Relaxed structures: SnGe3

One point defect at a time was put into SnGe3: Ge vacancy (next to 2 Ge and 2 Sn); Sn vacancy; H interstitial. The perfect cell has 32 atoms. Its lattice was held, and the atoms relaxed.

A neutral Ge vacancy (next to 2 Ge and 2 Sn) in SnGe3 (I-42d), 32-atom cell, relaxed in r2SCAN:
{"group": "C2", "cell": {"a": 11.821, "b": 11.821, "c": 13.158, "beta": 116.69}, "sites": [["Ge", "2a", 0, 0.1764, 0], ["Ge", "2a", 0, 0.6755, 0], ["Ge", "2b", 0, 0.925, 0.5], ["Ge", "4c", 0.1304, 0.4403, 0.2614], ["Ge", "4c", 0.1358, 0.6838, 0.7452], ["Ge", "4c", 0.1377, 0.9373, 0.2496], ["Ge", "4c", 0.1398, 0.1915, 0.7458], ["Ge", "4c", 0.1832, 0.3196, 0.6179], ["Ge", "4c", 0.1841, 0.563, 0.1323], ["Ge", "4c", 0.1877, 0.0617, 0.1226], ["Ge", "4c", 0.1905, 0.8134, 0.6256], ["Ge", "4c", 0.2483, 0.6999, 0.4992], ["Ge", "4c", 0.2488, 0.45, 0.0052], ["Sn", "4c", 0.0531, 0.5524, 0.4023], ["Sn", "4c", 0.0615, 0.0643, 0.3739], ["Sn", "4c", 0.0626, 0.8097, 0.8724], ["Sn", "4c", 0.0637, 0.3123, 0.8736]]}

A neutral Ge vacancy (next to 2 Ge and 2 Sn) in SnGe3 (I-42d), 32-atom cell, relaxed in PBEsol:
{"group": "C2", "cell": {"a": 11.806, "b": 11.806, "c": 13.143, "beta": 116.69}, "sites": [["Ge", "2a", 0, 0.176, 0], ["Ge", "2a", 0, 0.6754, 0], ["Ge", "2b", 0, 0.9256, 0.5], ["Ge", "4c", 0.132, 0.4392, 0.2614], ["Ge", "4c", 0.1322, 0.6798, 0.743], ["Ge", "4c", 0.139, 0.1966, 0.7422], ["Ge", "4c", 0.1412, 0.9357, 0.2519], ["Ge", "4c", 0.1698, 0.3297, 0.6065], ["Ge", "4c", 0.1864, 0.5651, 0.1347], ["Ge", "4c", 0.1879, 0.061, 0.1228], ["Ge", "4c", 0.1897, 0.8104, 0.6253], ["Ge", "4c", 0.245, 0.6993, 0.4941], ["Ge", "4c", 0.2493, 0.9505, 0.9921], ["Sn", "4c", 0.0545, 0.5435, 0.4064], ["Sn", "4c", 0.0606, 0.809, 0.8701], ["Sn", "4c", 0.0625, 0.0661, 0.3733], ["Sn", "4c", 0.0642, 0.3131, 0.8745]]}

A neutral Sn vacancy in SnGe3 (I-42d), 32-atom cell, relaxed in r2SCAN:
{"group": "I-4", "cell": {"a": 8.359, "c": 23.511}, "sites": [["Ge", "4e", 0, 0, 0.2482], ["Ge", "4f", 0, 0.5, 0.5023], ["Ge", "8g", 0.0118, 0.2413, 0.1856], ["Ge", "8g", 0.0122, 0.7503, 0.4454], ["Ge", "8g", 0.0125, 0.7379, 0.9361], ["Ge", "8g", 0.0131, 0.236, 0.6876], ["Ge", "8g", 0.2424, 0.7519, 0.3773], ["Sn", "2a", 0, 0, 0], ["Sn", "2c", 0, 0.5, 0.25], ["Sn", "2d", 0, 0.5, 0.75], ["Sn", "8g", 0.243, 0.2468, 0.3774]]}

A neutral Sn vacancy in SnGe3 (I-42d), 32-atom cell, relaxed in PBEsol:
{"group": "I-4", "cell": {"a": 8.348, "c": 23.485}, "sites": [["Ge", "4e", 0, 0, 0.2452], ["Ge", "4f", 0, 0.5, 0.0016], ["Ge", "8g", 0.0117, 0.7754, 0.4535], ["Ge", "8g", 0.0121, 0.7333, 0.936], ["Ge", "8g", 0.0122, 0.2339, 0.6882], ["Ge", "8g", 0.013, 0.2449, 0.1829], ["Ge", "8g", 0.236, 0.7566, 0.3794], ["Sn", "2a", 0, 0, 0], ["Sn", "2c", 0, 0.5, 0.25], ["Sn", "2d", 0, 0.5, 0.75], ["Sn", "8g", 0.2362, 0.2447, 0.3793]]}

A neutral H interstitial in SnGe3 (I-42d), 32-atom cell, relaxed in r2SCAN:
33
Lattice="5.9104 -5.9104 0 5.9104 5.9104 0 5.9104 0 11.7557" pbc="T T T"
Ge 2.977 2.963 0.02
Sn 5.912 5.884 0.011
Ge 7.566 -4.462 1.444
Ge 4.326 -1.513 1.433
Ge 10.205 -1.486 1.494
Ge 7.556 1.446 1.454
Sn 5.938 -2.987 2.915
Ge 3.006 -0.033 2.88
Ge 8.878 -0.014 2.939
Sn 5.937 2.928 2.918
Ge 7.471 4.533 4.338
Ge 7.401 -1.35 4.384
Ge 4.459 1.289 4.363
Ge 10.379 1.295 4.384
Sn 8.858 -3.019 5.81
Ge 5.912 -0.041 5.849
Ge 11.93 -0.024 5.776
Sn 8.916 2.923 5.855
Ge 10.712 -1.679 7.118
Ge 13.178 1.433 7.327
Ge 7.207 1.496 7.28
Ge 10.506 4.413 7.331
H 9.821 -0.601 7.939
Ge 11.859 -2.989 8.83
Sn 14.804 -0.027 8.797
Ge 11.819 2.913 8.77
Sn 8.563 0.225 9.099
Ge 10.362 -4.322 10.268
Ge 7.344 -1.728 10.326
Ge 13.34 -1.644 10.27
Ge 10.384 1.649 10.33
Sn 11.853 -0.036 11.735
Ge 14.813 2.911 11.751

A neutral H interstitial in SnGe3 (I-42d), 32-atom cell, relaxed in PBEsol:
33
Lattice="5.903 -5.903 0 5.903 5.903 0 5.903 0 11.7425" pbc="T T T"
Ge 8.896 2.902 0.001
Ge 2.976 2.957 0.023
Sn 5.913 5.872 0.006
Ge 7.556 -4.458 1.442
Ge 4.323 -1.51 1.433
Ge 10.196 -1.483 1.492
Ge 7.546 1.443 1.454
Sn 5.93 -2.986 2.911
Ge 3.004 -0.031 2.877
Ge 8.867 -0.013 2.936
Sn 5.929 2.924 2.915
Ge 7.466 4.521 4.331
Ge 7.391 -1.35 4.375
Ge 4.453 1.289 4.36
Ge 10.368 1.292 4.381
Sn 8.842 -3.015 5.804
Ge 5.904 -0.042 5.84
Ge 11.921 -0.028 5.766
Sn 8.908 2.917 5.851
Ge 10.693 -1.675 7.111
Ge 13.161 1.428 7.318
Ge 7.189 1.501 7.268
Ge 10.491 4.41 7.323
H 9.81 -0.55 7.911
Ge 11.838 -2.981 8.828
Sn 14.784 -0.027 8.788
Ge 11.799 2.903 8.755
Sn 8.537 0.228 9.1
Ge 10.35 -4.323 10.261
Ge 7.334 -1.744 10.314
Ge 13.328 -1.644 10.26
Ge 10.374 1.643 10.322
Sn 11.843 -0.039 11.722
